Relaxed structures: CuGaO2

The amount of Mn in CuGaO2 was varied, by putting it in place of one Cu atom in cells of 52, 28 and 16 atoms. In each cell the atoms and the lattice relaxed.

CuGaO2 (R-3m), relaxed in r2SCAN+rVV10:
{"group": "R-3m", "cell": {"a": 2.954, "c": 17.128}, "sites": [["Cu", "3a", 0, 0, 0], ["Ga", "3b", 0, 0, 0.5], ["O", "6c", 0, 0, 0.1078]]}

Mn substituting for Cu in CuGaO2 (R-3m), 7.69% Mn, spin-polarized, relaxed in r2SCAN:
{"group": "R-3", "cell": {"a": 10.699, "c": 17.219}, "sites": [["Cu", "18f", 0.0321, 0.4406, 0.667], ["Cu", "18f", 0.0513, 0.8714, 0.334], ["Ga", "3b", 0, 0, 0.5], ["Ga", "18f", 0.0257, 0.4359, 0.1664], ["Ga", "18f", 0.0514, 0.8711, 0.8312], ["Mn", "3a", 0, 0, 0], ["O", "6c", 0, 0, 0.1107], ["O", "18f", 0.0263, 0.4364, 0.7753], ["O", "18f", 0.027, 0.4368, 0.5587], ["O", "18f", 0.0512, 0.8719, 0.4413], ["O", "18f", 0.0513, 0.8713, 0.2265]]}

Mn substituting for Cu in CuGaO2 (R-3m), 7.69% Mn, spin-polarized, relaxed in PBEsol:
{"group": "R-3", "cell": {"a": 10.714, "c": 17.174}, "sites": [["Cu", "18f", 0.0336, 0.5919, 0.667], ["Cu", "18f", 0.051, 0.1795, 0.3339], ["Ga", "3b", 0, 0, 0.5], ["Ga", "18f", 0.0257, 0.5897, 0.1664], ["Ga", "18f", 0.0514, 0.1804, 0.8312], ["Mn", "3a", 0, 0, 0], ["O", "6c", 0, 0, 0.1098], ["O", "18f", 0.0265, 0.59, 0.7749], ["O", "18f", 0.0273, 0.5904, 0.5591], ["O", "18f", 0.0513, 0.1794, 0.441], ["O", "18f", 0.0513, 0.1798, 0.2268]]}

Mn substituting for Cu in CuGaO2 (R-3m), 7.69% Mn, spin-polarized, relaxed in r2SCAN+rVV10:
{"group": "R-3", "cell": {"a": 10.656, "c": 17.198}, "sites": [["Cu", "18f", 0.0319, 0.4404, 0.667], ["Cu", "18f", 0.0513, 0.8714, 0.3339], ["Ga", "3b", 0, 0, 0.5], ["Ga", "18f", 0.0257, 0.436, 0.1665], ["Ga", "18f", 0.0514, 0.8711, 0.8312], ["Mn", "3a", 0, 0, 0], ["O", "6c", 0, 0, 0.1105], ["O", "18f", 0.0263, 0.4363, 0.7751], ["O", "18f", 0.027, 0.4368, 0.5588], ["O", "18f", 0.0512, 0.8719, 0.4412], ["O", "18f", 0.0513, 0.8713, 0.2267]]}

Mn substituting for Cu in CuGaO2 (R-3m), 7.69% Mn, spin-polarized, relaxed in HSE06:
{"group": "R-3", "cell": {"a": 10.751, "c": 17.192}, "sites": [["Cu", "18f", 0.0303, 0.4393, 0.667], ["Cu", "18f", 0.0512, 0.8715, 0.3338], ["Ga", "3b", 0, 0, 0.5], ["Ga", "18f", 0.0258, 0.436, 0.1665], ["Ga", "18f", 0.0514, 0.871, 0.8316], ["Mn", "3a", 0, 0, 0], ["O", "6c", 0, 0, 0.1107], ["O", "18f", 0.0257, 0.4361, 0.7756], ["O", "18f", 0.0265, 0.4364, 0.5582], ["O", "18f", 0.0512, 0.872, 0.4416], ["O", "18f", 0.0512, 0.8713, 0.226]]}

Mn substituting for Cu in CuGaO2 (R-3m), 14.3% Mn, spin-polarized, relaxed in r2SCAN:
{"group": "R-3", "cell": {"a": 7.853, "c": 17.275}, "sites": [["Cu", "18f", 0.0536, 0.807, 0.6665], ["Ga", "3b", 0, 0, 0.5], ["Ga", "18f", 0.0477, 0.8086, 0.1684], ["Mn", "3a", 0, 0, 0], ["O", "6c", 0, 0, 0.1102], ["O", "18f", 0.0479, 0.8087, 0.7744], ["O", "18f", 0.0489, 0.8104, 0.5586]]}

Mn substituting for Cu in CuGaO2 (R-3m), 14.3% Mn, spin-polarized, relaxed in PBEsol:
{"group": "R-3", "cell": {"a": 7.863, "c": 17.224}, "sites": [["Cu", "18f", 0.0552, 0.2489, 0.6665], ["Ga", "3b", 0, 0, 0.5], ["Ga", "18f", 0.0476, 0.2391, 0.1684], ["Mn", "3a", 0, 0, 0], ["O", "6c", 0, 0, 0.1094], ["O", "18f", 0.0479, 0.2391, 0.7741], ["O", "18f", 0.0493, 0.2388, 0.559]]}

Mn substituting for Cu in CuGaO2 (R-3m), 14.3% Mn, spin-polarized, relaxed in r2SCAN+rVV10:
{"group": "R-3", "cell": {"a": 7.821, "c": 17.253}, "sites": [["Cu", "18f", 0.0532, 0.2459, 0.6665], ["Ga", "3b", 0, 0, 0.5], ["Ga", "18f", 0.0477, 0.2391, 0.1684], ["Mn", "3a", 0, 0, 0], ["O", "6c", 0, 0, 0.1101], ["O", "18f", 0.0478, 0.2391, 0.7742], ["O", "18f", 0.0489, 0.2384, 0.5587]]}

Mn substituting for Cu in CuGaO2 (R-3m), 14.3% Mn, spin-polarized, relaxed in HSE06:
{"group": "R-3", "cell": {"a": 7.888, "c": 17.241}, "sites": [["Cu", "18f", 0.0509, 0.8084, 0.6666], ["Ga", "3b", 0, 0, 0.5], ["Ga", "18f", 0.0477, 0.8084, 0.168], ["Mn", "3a", 0, 0, 0], ["O", "6c", 0, 0, 0.1101], ["O", "18f", 0.0474, 0.809, 0.775], ["O", "18f", 0.0481, 0.8102, 0.5582]]}

Mn substituting for Cu in CuGaO2 (R-3m), 25% Mn, spin-polarized, relaxed in r2SCAN:
{"group": "R-3m", "cell": {"a": 5.931, "c": 17.368}, "sites": [["Cu", "9e", 0, 0.5, 0], ["Ga", "3b", 0, 0, 0.5], ["Ga", "9d", 0, 0.5, 0.5], ["Mn", "3a", 0, 0, 0], ["O", "6c", 0, 0, 0.1092], ["O", "18h", 0.0002, 0.5001, 0.8918]]}

Mn substituting for Cu in CuGaO2 (R-3m), 25% Mn, spin-polarized, relaxed in PBEsol:
{"group": "R-3m", "cell": {"a": 5.936, "c": 17.312}, "sites": [["Cu", "9e", 0, 0.5, 0], ["Ga", "3b", 0, 0, 0.5], ["Ga", "9d", 0, 0.5, 0.5], ["Mn", "3a", 0, 0, 0], ["O", "6c", 0, 0, 0.1084], ["O", "18h", 0.0005, 0.5002, 0.8922]]}

Mn substituting for Cu in CuGaO2 (R-3m), 25% Mn, spin-polarized, relaxed in r2SCAN+rVV10:
{"group": "R-3m", "cell": {"a": 5.908, "c": 17.345}, "sites": [["Cu", "9e", 0, 0.5, 0], ["Ga", "3b", 0, 0, 0.5], ["Ga", "9d", 0, 0.5, 0.5], ["Mn", "3a", 0, 0, 0], ["O", "6c", 0, 0, 0.1091], ["O", "18h", 0.0002, 0.5001, 0.892]]}

Mn substituting for Cu in CuGaO2 (R-3m), 25% Mn, spin-polarized, relaxed in HSE06:
{"group": "R-3m", "cell": {"a": 5.968, "c": 17.352}, "sites": [["Cu", "9e", 0, 0.5, 0], ["Ga", "3b", 0, 0, 0.5], ["Ga", "9d", 0, 0.5, 0.5], ["Mn", "3a", 0, 0, 0], ["O", "6c", 0, 0, 0.1094], ["O", "18h", 0.0004, 0.5002, 0.8914]]}
